Tetragonal RhNiAl6 from first principles

RhNiAl6 was built from RhCuAl6 (P4/mmm; itself made from CuAl3 by substitution) by replacing Cu by Ni.

We optimised the atoms and lattice with plane-wave PBEsol in VASP, keeping the symmetry. For comparison we relaxed it with the machine-learned potential PET-OMat-S.

Computing times, on virtual CPUs of a shared Intel Xeon (Granite Rapids) server
Method | k-points | One run
PBEsol (VASP) | 13×13×3 | not given
r2SCAN (our DFT code) | 13×13×3 | 27 s on 1 CPU
PET-OMat-S | n/a | under 1 s on 1 CPU
One run is the wall time to compute the 8-atom cell from scratch, at fixed geometry with those k-points, plus any analysis of its bands, orbitals and charges, which differs between methods.

The density of states is a broadened average over interpolated bands, and can be 20% or more from the value at the Fermi level itself. In a related crystal, the density of states at E_F still moved on a denser k-mesh. The properties listed below are for a state with no moment on Ni.

The crystal is tetragonal (P4/mmm). Its primitive cell in extended XYZ format, in Å:
8
Lattice="2.7972 0 0 0 2.7972 0 0 0 14.8871" pbc="T T T"
Al 0 0 3.659
Al 1.399 1.399 1.521
Al 1.399 1.399 5.806
Al 0 0 11.228
Al 1.399 1.399 9.081
Al 1.399 1.399 13.366
Ni 0 0 0
Rh 0 0 7.444

Property | Method and value
Formation energy (eV/atom) | PBEsol gives −0.401, PET-OMat-S gives −0.390
Volume per atom (Å³) | PBEsol gives 14.56, PET-OMat-S gives 14.84
Density of states at E_F (states/eV per atom) | PBEsol gives 0.41

It has no band gap in PBEsol.

At 0 K, PET-OMat-S finds it unstable, with imaginary vibration at the zone centre (down to 26i cm⁻¹).